Orthorhombic In2AlGa2As4Bi from first principles

In2AlGa2As4Bi was derived from In2Al3As4Sb (I-4m2; itself made from AlAs by substitution) by replacing Sb by Bi, then replacing 66.7% of the Al by Ga in an ordered pattern.

How was it computed?
Structure relaxed by r2SCAN in the program VASP. Also run on that structure: the hybrid HSE06 (VASP).

Computing times, on virtual CPUs of a shared Intel Xeon server
Method | k-points | One run
r2SCAN (VASP) | 3×3×3 | not given
r2SCAN (GPAW) | 3×3×3 | 5.8 min on 8 CPUs
SCAN (VASP) | 3×3×3 | not given
HSEsol (VASP) | 2×2×2 | not given
HSE06 (VASP) | 2×2×2 | not given
One run is the wall time to compute the 20-atom cell from scratch, at fixed geometry with those k-points, plus any analysis of its bands, orbitals and charges, which differs between methods.

Spin-orbit coupling is left out of the properties listed below, though the crystal holds Bi.

Where are the atoms?
The crystal is orthorhombic (C2221). Its primitive cell in fractional coordinates:
a, b, c = 5.976, 5.972, 15.303 Å; α, β, γ = 90°, 78.74°, 90°
Ga 0.3044 0.5 0.3912
Ga 0.1956 0 0.6088
Ga 0.0001 0 0.9998
Ga 0.4999 0.5 0.0002
Al 0.8068 0 0.3864
Al 0.6932 0.5 0.6136
As 0.9011 0.2488 0.7005
As 0.3984 0.7512 0.7005
As 0.2951 0.2502 0.9106
As 0.7943 0.7498 0.9106
As 0.7057 0.2498 0.0894
As 0.2049 0.7502 0.0894
As 0.1016 0.2512 0.2995
As 0.5989 0.7488 0.2995
In 0.097 0.5 0.806
In 0.5971 0 0.8059
In 0.403 0 0.194
In 0.9029 0.5 0.1941
Bi 0.5056 0.25 0.5
Bi 0.9944 0.75 0.5

What does the calculation predict?
Property | Method and value
Band gap (eV) | r2SCAN gives 0.00, HSE06 gives 0.26
Formation energy (eV/atom) | r2SCAN gives −0.318
Volume per atom (Å³) | r2SCAN gives 26.78

It has no band gap in r2SCAN. PBEsol in the program GPAW disagrees on the formation energy, giving −0.171 eV/atom. The machine-learned potential PET-OMat-S disagrees on the formation energy, giving −0.196 eV/atom. The tight-binding model GFN1-xTB has no result, as it failed a test of convergence.

What is known of its stability?
At 0 K, the machine-learned potential PET-OMat-S finds no imaginary vibration in a supercell of 80 atoms. Its r2SCAN energy of mixing from In2Al3As4Bi and In2Ga3As4Bi in the I-4m2 structure is +9 meV/atom.